Mg2Pd3AuZn10 (Cm)

Mg2Pd3AuZn10 was derived from MgPd2Zn5 (Immm) by replacing 25% of the Pd by Au in an ordered pattern.

How was it computed?
The geometry is from r2SCAN (our DFT code, 500 eV cutoff) under symmetry constraints. Values from the hybrid HSE06 (our DFT code) and the machine-learned potential PET-MAD-S 1.6 follow a separate relaxation.

Computing times, on virtual CPUs of a shared AMD EPYC server
Method | k-points | One run
r2SCAN (our DFT code) | 6×5×5 | 4.7 min on 1 CPU
r2SCAN (VASP) | 6×5×5 | not given
HSE12s+SOC (our DFT code) | 6×5×5 | 12 min on 16 CPUs
HSE06 (our DFT code) | 6×5×5 | 5.5 min on 8 CPUs
PET-MAD-S 1.6 | n/a | under 1 s on 1 CPU
One run is the wall time to compute the 16-atom cell from scratch, at fixed geometry with those k-points, plus any analysis of its bands, orbitals and charges, which differs between methods.

HSE06 tends to make a metal's bands too wide and its moments too large, so a GGA is often nearer to measurement. The density of states is a broadened average over interpolated bands, and can be 20% or more from the value at the Fermi level itself.

Where are the atoms?
The crystal is monoclinic (Cm). Its primitive cell in extended XYZ format, in Å:
16
Lattice="5.7425 0 -0.0062 1.441 -4.2487 -4.9831 1.441 4.2487 -4.9831" pbc="T T T"
Mg 5.731 0 -0.032
Mg 2.882 0 -0.041
Zn 4.33 0 -4.982
Zn 7.171 0 -4.99
Zn 2.855 1.891 -6.297
Zn 5.775 1.894 -6.304
Zn 5.744 -1.864 -3.643
Zn 2.872 -1.82 -3.646
Zn 5.775 -1.894 -6.304
Zn 2.855 -1.891 -6.297
Zn 2.872 1.82 -3.646
Zn 5.744 1.864 -3.643
Au 4.316 0 -7.657
Pd 7.185 0 -7.614
Pd 4.314 0 -2.367
Pd 1.436 0 -2.355

What does the calculation predict?
Property | Method and value
Formation energy (eV/atom) | r2SCAN gives −0.301, HSE06 gives −0.360, PET-MAD-S 1.6 gives −0.317
Volume per atom (Å³) | r2SCAN gives 15.19, HSE06 gives 15.65, PET-MAD-S 1.6 gives 15.27
Bulk modulus (GPa) | PET-MAD-S 1.6 gives 87
Density of states within 0.4 eV of E_F (states/eV per atom) | r2SCAN gives 0.28, HSE06 gives 0.25

It has no band gap in r2SCAN. It has none in HSE12s+SOC or HSE06 either.

What is known of its stability?
At 0 K, PET-MAD-S 1.6 finds no imaginary vibration at the zone centre.